Tetragonal HoSmCo4P4 from first principles

The starting structure is that of PrLaCo4P4 (P4/mmm), with La replaced by Sm, and Pr replaced by Ho.

Method
VASP relaxed the atoms and the lattice in PBE, with PBE PAW potentials (P, Co, Sm_3, Ho_3), a 520 eV cutoff, Gaussian smearing of 0.1 eV and 7×7×2 k-points along the computed cell's own vectors. The spins are collinear and spin–orbit coupling is left out, so no moment has an orbital part. An atom's moment is the part within a sphere round it, so the atoms' moments needn't add up to the cell's. In a test, such moments on V to Ni lay typically 0.2 to 0.4 μB from measured ordered moments. In a test, a search of spin orders like the one below ended with antiparallel spins for three in four known antiferromagnets, and with parallel ones for seven in eight ferromagnets.

Computing times, on virtual CPUs of a shared Intel Xeon server
Method | k-points | Work | Runs | Total CPU time
PBE (VASP) | 7×7×2 | 1 cell of 20 atoms, relaxed | 7 | 2.2 h
A total includes any relaxation, mostly from another method's geometry, and further runs for band edges, spin states, other properties or references, whose cells and meshes can differ.

The 4f electrons of Sm are frozen in the core, as in Sm³⁺, so no computed moment includes theirs. By Hund's rules the free ion has 0.71 μB, from spin and orbit together, and a crystal's field can lower that. The 4f electrons of Ho are frozen in the core, as in Ho³⁺, so no computed moment includes theirs. By Hund's rules the free ion has 10 μB, from spin and orbit together, and a crystal's field can lower that. The PBE formation energy is against the pure elements, each relaxed by the same method, and has no fitted corrections. In a test on known compounds, such values lay typically 0.05 eV per atom from measured enthalpies, and over 0.18 in one case of ten. It doesn't show whether the crystal is stable against other compounds.

Structure
The crystal is tetragonal (P4/mmm). Its 20-atom cell in extended XYZ format, in Å:
20
Lattice="3.8511 0 0 0 3.8511 0 0 0 18.9275" pbc="T T T"
P 1.926 1.926 1.183
P 0 0 5.976
P 0 0 3.488
P 1.926 1.926 8.281
P 1.926 1.926 10.646
P 0 0 15.44
P 0 0 12.952
P 1.926 1.926 17.745
Co 1.926 0 2.322
Co 0 1.926 7.142
Co 0 1.926 2.322
Co 1.926 0 7.142
Co 1.926 0 11.786
Co 0 1.926 16.605
Co 0 1.926 11.786
Co 1.926 0 16.605
Sm 1.926 1.926 4.732
Sm 1.926 1.926 14.196
Ho 0 0 0
Ho 0 0 9.464

Spin moments in μB, without the 4f electrons of Sm and Ho, in the same order of atoms:
PBE: 0.01 −0.03 0.03 −0.01 −0.01 0.03 −0.03 0.01 0.66 −0.66 0.66 −0.66 −0.66 0.66 −0.66 0.66 0.00 0.00 0.00 0.00

Results
Net spin moment of the 20-atom cell, without the 4f electrons of Sm and Ho: PBE gives 0.00 μB
Formation energy: PBE gives −1.029 eV/atom
Volume: PBE gives 14.04 Å³ per atom

In PBE the state given has antiparallel spins that cancel, and no gap or one of under 0.1 eV. Its spins started with sizes of 2.5 μB on Co. The cell was doubled to hold this order. The crystal was first relaxed from a start with parallel spins, and two other patterns of signs were then tried at that geometry. The lower lay 3 meV per atom of Co below the first state, so it was relaxed in its turn and is the one given. The first had parallel spins, with a net moment of 5.28 μB for this cell. So small a difference leaves the true order open. The relaxation kept the symmetry of the atoms and their starting spins. Any distortions of under 0.02 Å were then averaged out.